Crystal record: Mn2RhAuSb2 (P-4m2)

This crystal was derived from MnRhSb (F-43m) by replacing 50% of the Rh by Au in an ordered pattern.

Structure relaxed by PBEsol in the program GPAW. Relaxed separately: the machine-learned potential MACE-MPA-0 and r2SCAN (VASP).

Computing times, on virtual CPUs of a shared Intel Xeon server
Method | k-points | One run
PBEsol (GPAW) | 8×8×6 | 2.8 min on 8 CPUs
r2SCAN (VASP) | 8×8×6 | not given
mBEEF (VASP) | 8×8×6 | not given
HSE06 (VASP) | 8×8×6 | not given
MACE-MPA-0 | n/a | under 1 s on 1 CPU
PBEsol+DMFT (w2dynamics) | 10×10×6 | not given
One run is the wall time to compute the 6-atom cell from scratch, at fixed geometry with those k-points, plus any analysis of its bands, orbitals and charges, which differs between methods. HSE06 (VASP) takes its exact exchange from every second k-point along each axis. DMFT's k-points and times are for primitive cells, which can have fewer atoms, and one run covers its bands and all the iterations of its loop.

The formation energy's elemental references include antiferromagnetic fcc Mn. The spins were started parallel, and another order may lie lower.

The crystal is tetragonal (P-4m2). Its primitive cell in JSON:
{"lattice_angstrom": [[-3.0466, 0.0, 3.0466], [3.0466, 0.0, 3.0466], [0.0, 6.3346, 0.0]], "species": ["Mn", "Mn", "Au", "Rh", "Sb", "Sb"], "fractional": [[0.0, 0.0, 0.0102], [0.5, 0.5, 0.4898], [0.0, 0.5, 0.75], [0.5, 0.0, 0.25], [0.0, 0.0, 0.482], [0.5, 0.5, 0.018]]}

Property | Method and value
Formation energy (eV/atom) | PBEsol gives −0.065, MACE-MPA-0 gives −0.186, r2SCAN gives −0.392
Spin moment per atom (μB) | PBEsol gives 1.34, r2SCAN gives 1.39
Volume per atom (Å³) | PBEsol gives 19.60, MACE-MPA-0 gives 20.62, r2SCAN gives 20.31
Bulk modulus (GPa) | MACE-MPA-0 gives 95

It has no band gap in PBEsol, and the states at the Fermi level are mainly Mn d and Rh d. It has none in HSE06 either. LDA in the program VASP disagrees on the formation energy, giving 0.072 eV/atom. Dynamical mean-field theory (PBEsol+DMFT in w2dynamics; U = 6 eV and J = 0.76 eV on Mn d; U = 4.5 eV and J = 0.67 eV on Rh d; a static U of 2 eV on Sb p) describes the paramagnet at 600 K. Such results depend on U and J, and some true Mott insulators stay metals. The paramagnet is a bad metal, in which d electrons of Mn scatter too strongly to form quasiparticles, so it has no mass enhancement. It has unscreened d moments of up to 3.9 μB.

At 0 K, MACE-MPA-0 finds no imaginary vibration in a supercell of 48 atoms.